Relaxed structures: WSSe

One point defect at a time was put into WSSe: Se vacancy; S-on-W antisite. The perfect cell has 24 atoms. Its lattice was held, and the atoms relaxed.

A neutral Se vacancy in WSSe (P63mc), 24-atom cell, relaxed in PBE+D3(BJ):
{"group": "P3m1", "cell": {"a": 6.43, "c": 12.437}, "sites": [["S", "1a", 0, 0, 0.6178], ["S", "1c", "2/3", "1/3", 0.1208], ["S", "3d", 0.007, 0.5035, 0.6241], ["S", "3d", 0.1663, 0.3327, 0.1206], ["Se", "1c", "2/3", "1/3", 0.3829], ["Se", "3d", 0.1668, 0.3336, 0.3829], ["Se", "3d", 0.5007, 0.0013, 0.8836], ["W", "1a", 0, 0, 0.2447], ["W", "1c", "2/3", "1/3", 0.7458], ["W", "3d", 0.0001, 0.5001, 0.2444], ["W", "3d", 0.1597, 0.3193, 0.7459]]}

A neutral S-on-W antisite in WSSe (P63mc), 24-atom cell, spin-polarized, relaxed in PBE+D3(BJ):
{"group": "P3m1", "cell": {"a": 6.43, "c": 12.437}, "sites": [["S", "1a", 0, 0, 0.184], ["S", "1a", 0, 0, 0.6234], ["S", "1c", "2/3", "1/3", 0.1305], ["S", "3d", 0.0002, 0.5001, 0.6228], ["S", "3d", 0.178, 0.356, 0.1189], ["Se", "1a", 0, 0, 0.885], ["Se", "1c", "2/3", "1/3", 0.3873], ["Se", "3d", 0.1663, 0.3326, 0.3894], ["Se", "3d", 0.5004, 0.0007, 0.8847], ["W", "1c", "2/3", "1/3", 0.7464], ["W", "3d", 0.0036, 0.5018, 0.2519], ["W", "3d", 0.1668, 0.3336, 0.7468]]}
